Relaxed structures: ZnSnBr6

Sheets with different numbers of (0001) layers were taken from layered ZnSnBr6, stacked as in the bulk. Each sheet stands free in vacuum, and its atoms and in-plane lattice relaxed.

A sheet of ZnSnBr6 (R3), 1 layer, relaxed in PBE+D3(BJ) (VASP):
8
Lattice="6.6017 0 0 -3.3008 5.7172 0 0 0 16.0453" pbc="T T F"
Br 1.142 2.001 6.494
Br -2.139 3.728 6.494
Br 0.997 5.706 6.494
Sn 3.301 1.906 8.022
Zn 0 3.811 8.022
Br -1.142 2.001 9.55
Br 2.139 3.728 9.55
Br -0.997 5.706 9.55

A sheet of ZnSnBr6 (R3), 2 layers, relaxed in PBE+D3(BJ) (VASP):
16
Lattice="6.5934 0 0 -3.2967 5.71 0 0 0 22.3023" pbc="T T F"
Br 1.138 1.994 6.479
Br -2.139 3.727 6.479
Br 1 5.699 6.479
Sn 3.297 1.903 8.006
Zn 0 3.807 8.007
Br -1.136 1.995 9.532
Br 2.137 3.729 9.532
Br -1.001 5.696 9.532
Br 4.435 0.08 12.77
Br 1.148 1.829 12.77
Br 4.306 3.801 12.77
Sn 0 0 14.298
Zn 3.297 1.903 14.286
Br 2.16 0.096 15.822
Br 5.43 1.822 15.822
Br 2.3 3.791 15.822

A sheet of ZnSnBr6 (R3), 3 layers, relaxed in PBE+D3(BJ) (VASP):
24
Lattice="6.5909 0 0 -3.2954 5.7079 0 0 0 28.5592" pbc="T T F"
Br 1.137 1.994 6.478
Br -2.137 3.726 6.478
Br 1 5.696 6.478
Sn 3.295 1.903 8.003
Zn 0 3.805 8.013
Br -1.135 1.992 9.531
Br 2.138 3.729 9.531
Br -1.003 5.695 9.531
Br 4.433 0.076 12.756
Br 1.145 1.831 12.756
Br 4.309 3.801 12.756
Sn 0 0 14.284
Zn 3.295 1.903 14.268
Br 2.164 0.094 15.802
Br 5.428 1.827 15.802
Br 2.295 3.787 15.802
Br 1.011 1.899 19.028
Br -2.157 3.883 19.028
Br 1.146 5.634 19.028
Zn 0 0 20.536
Sn 0 3.805 20.56
Br -0.996 1.886 22.08
Br 2.161 3.902 22.08
Br -1.164 5.628 22.08
